Crystal record: RhCoNi (P63mc)

This crystal was built from RhCoCu (P63mc; itself made from Co by substitution) by replacing Cu by Ni.

Method
Our DFT code relaxed the cell in PBEsol, with our DFT code's soft PAW datasets, plane waves to 420 eV, Gaussian smearing of 0.1 eV. That geometry also served for r2SCAN (VASP). A copy was also relaxed with the machine-learned potential PET-OMat-S and rVV10 (VASP).

Computing times, on virtual CPUs of a shared Intel Xeon (Granite Rapids) server
Method | k-points | One run
PBEsol (our DFT code) | 17×17×3 | 55 s on 4 CPUs
rVV10 (VASP) | 17×17×3 | not given
r2SCAN (VASP) | 17×17×3 | not given
PET-OMat-S | n/a | under 1 s on 1 CPU
One run is the wall time to compute the 6-atom cell from scratch, at fixed geometry with those k-points, plus any analysis of its bands, orbitals and charges, which differs between methods.

The density of states is a broadened average over interpolated bands, and can be 20% or more from the value at the Fermi level itself. Bulk RhCoNi (RhCoNi) was computed with parallel spins. At its relaxed geometry under PBEsol, the lower of two antiparallel starts ends within 15 meV per magnetic atom, so the true order is left open.

Structure
data_RhCoNi
_symmetry_space_group_name_H-M 'P63mc'
_symmetry_Int_Tables_number 186
_cell_length_a 2.579
_cell_length_b 2.579
_cell_length_c 12.23
_cell_angle_alpha 90
_cell_angle_beta 90
_cell_angle_gamma 120
loop_
_atom_site_label
_atom_site_fract_x
_atom_site_fract_y
_atom_site_fract_z
Co1 0.6667 0.3333 0.2459
Ni1 0.3333 0.6667 0.089
Rh1 0.3333 0.6667 0.4151

Stability
At 0 K, PET-OMat-S finds no imaginary vibration at the zone centre. In PBEsol it is unstable against its elements.

Properties
Property | PBEsol | PET-OMat-S | r2SCAN | rVV10
Formation energy (eV/atom) | 0.066 | 0.052 | n/a | 0.058
Spin moment per atom (μB) | 1.03 | n/a | 1.15 | 1.05
Volume per atom (Å³) | 11.74 | 12.16 | n/a | 12.51
Bulk modulus (GPa) | n/a | 192 | n/a | n/a
Density of states within 0.4 eV of E_F (states/eV per atom) | 1.22 | n/a | 0.86 | 1.29

It has no band gap in PBEsol, and the states at the Fermi level are mainly Ni d, Co d and Rh d.